Relaxed structures: BaPt2AsSb

Films of BaPt2AsSb with (010) faces were cut to different thicknesses. Each has the bulk's composition, and bare surfaces. Indices refer to the conventional cell of the ordered crystal (P21/m). The in-plane lattice was held at the bulk's, and all atoms relaxed.

The (010) surface of BaPt2AsSb (P21/m), 4.6 Å film, relaxed in r2SCAN (VASP):
10
Lattice="10.2633 0.0084 0 -0.1309 4.736 0 0 0 15.3134" pbc="T T F"
Sb 8.995 1.161 6.178
Ba 2.517 1.205 6.308
As 5.49 3.495 6.573
Pt 9.984 3.555 6.87
Pt 6.41 1.163 6.995
Pt 3.722 3.582 8.319
Pt 0.149 1.189 8.443
As 4.643 1.249 8.74
Ba 7.616 3.539 9.005
Sb 1.138 3.584 9.136

The (010) surface of BaPt2AsSb (P21/m), 4.6 Å film, relaxed in PBEsol (VASP):
10
Lattice="10.1807 0 0 -0.1337 4.6845 0 0 0 15.3134" pbc="T T F"
Sb 8.901 1.132 6.172
Ba 2.473 1.212 6.359
As 5.426 3.416 6.55
Pt 9.907 3.505 6.876
Pt 6.344 1.108 6.976
Pt 3.703 3.577 8.338
Pt 0.14 1.18 8.438
As 4.621 1.268 8.763
Ba 7.574 3.473 8.954
Sb 1.146 3.553 9.141

The (010) surface of BaPt2AsSb (P21/m), 6.9 Å film, relaxed in r2SCAN (VASP):
15
Lattice="10.2633 0.0084 0 -0.1309 4.736 0 0 0 17.6267" pbc="T T F"
Ba 2.649 1.158 6.328
Sb 8.933 1.31 6.383
As 5.146 3.576 6.451
Pt 6.171 1.224 6.757
Pt 10.052 3.704 6.752
Pt -0.016 1.092 8.813
As 4.863 1.181 8.813
Sb 1.328 3.474 8.813
Pt 4.002 3.532 8.813
Ba 7.524 3.599 8.813
Pt 6.171 1.224 10.87
Pt 10.052 3.704 10.875
Sb 8.933 1.31 11.243
As 5.146 3.576 11.176
Ba 2.649 1.158 11.299

The (010) surface of BaPt2AsSb (P21/m), 6.9 Å film, relaxed in PBEsol (VASP):
15
Lattice="10.1807 0 0 -0.1337 4.6845 0 0 0 17.6267" pbc="T T F"
Ba 2.626 1.151 6.388
Sb 8.827 1.263 6.398
As 5.101 3.525 6.463
Pt 6.132 1.201 6.72
Pt 9.939 3.632 6.791
Pt -0.011 1.131 8.813
As 4.877 1.175 8.813
Sb 1.344 3.478 8.813
Pt 3.977 3.495 8.813
Ba 7.464 3.551 8.813
Pt 9.939 3.632 10.835
Pt 6.132 1.201 10.906
Ba 2.626 1.151 11.239
Sb 8.827 1.263 11.228
As 5.101 3.525 11.164

The (010) surface of BaPt2AsSb (P21/m), 9.3 Å film, relaxed in r2SCAN (VASP):
20
Lattice="10.2633 0.0084 0 -0.1309 4.736 0 0 0 19.9401" pbc="T T F"
Sb 8.894 1.185 6.143
Ba 2.657 1.139 6.436
As 5.15 3.531 6.476
Pt 6.16 1.181 6.711
Pt 9.989 3.571 6.743
Pt -0.013 1.164 8.447
As 4.954 1.18 8.831
Pt 3.985 3.528 8.797
Ba 7.532 3.552 8.758
Sb 1.135 3.544 9.002
Sb 8.998 1.2 10.938
Pt 6.148 1.217 11.143
As 5.178 3.564 11.109
Ba 2.6 1.193 11.182
Pt 10.145 3.581 11.494
Pt 0.144 1.174 13.197
Pt 3.972 3.564 13.23
As 4.982 1.214 13.464
Ba 7.476 3.605 13.504
Sb 1.238 3.56 13.797

The (010) surface of BaPt2AsSb (P21/m), 9.3 Å film, relaxed in PBEsol (VASP):
20
Lattice="10.1807 0 0 -0.1337 4.6845 0 0 0 19.9401" pbc="T T F"
Sb 8.789 1.156 6.169
Ba 2.625 1.117 6.503
As 5.103 3.48 6.514
Pt 6.117 1.158 6.729
Pt 9.894 3.518 6.779
Pt -0.025 1.148 8.461
Pt 3.905 3.484 8.802
Ba 7.468 3.504 8.767
As 4.916 1.164 8.861
Sb 1.141 3.505 9.025
Sb 8.906 1.179 10.915
Pt 6.142 1.2 11.138
As 5.131 3.521 11.079
Ba 2.579 1.181 11.173
Pt 10.072 3.536 11.479
Pt 0.153 1.167 13.161
Pt 3.93 3.527 13.212
As 4.943 1.204 13.426
Ba 7.422 3.568 13.437
Sb 1.258 3.528 13.771
